Relaxed structures: Sc6InN7

A uniaxial stress strained Sc6InN7 along [11-20]. Positive strain is tensile. Indices refer to the conventional cell of the ordered crystal (R-3m). On the cubic axes of the simpler crystal in which Sc and In aren't told apart, [11-20] is of the type <110>. The atoms and the rest of the lattice relaxed, so that the only stress is the imposed one.

Sc6InN7 (R-3m), -2% uniaxial strain along [11-20], relaxed in PBEsol (VASP):
{"group": "C2/m", "cell": {"a": 5.546, "b": 3.124, "c": 18.28, "beta": 95.71}, "sites": [["In", "2a", 0, 0, 0], ["N", "2d", 0, 0.5, 0.5], ["N", "4i", 0.0722, 0, 0.2159], ["N", "4i", 0.1406, 0.5, 0.924], ["N", "4i", 0.2139, 0, 0.642], ["Sc", "4i", 0.0711, 0.5, 0.713], ["Sc", "4i", 0.143, 0, 0.429], ["Sc", "4i", 0.2141, 0.5, 0.1446]]}

Sc6InN7 (R-3m), -3% uniaxial strain along [11-20], other dimensions held, relaxed in PBEsol (VASP):
{"group": "C2/m", "cell": {"a": 5.522, "b": 3.092, "c": 18.209, "beta": 95.8}, "sites": [["In", "2a", 0, 0, 0], ["N", "2d", 0, 0.5, 0.5], ["N", "4i", 0.072, 0, 0.216], ["N", "4i", 0.1409, 0.5, 0.924], ["N", "4i", 0.214, 0, 0.642], ["Sc", "4i", 0.0713, 0.5, 0.713], ["Sc", "4i", 0.1429, 0, 0.429], ["Sc", "4i", 0.2135, 0.5, 0.1446]]}
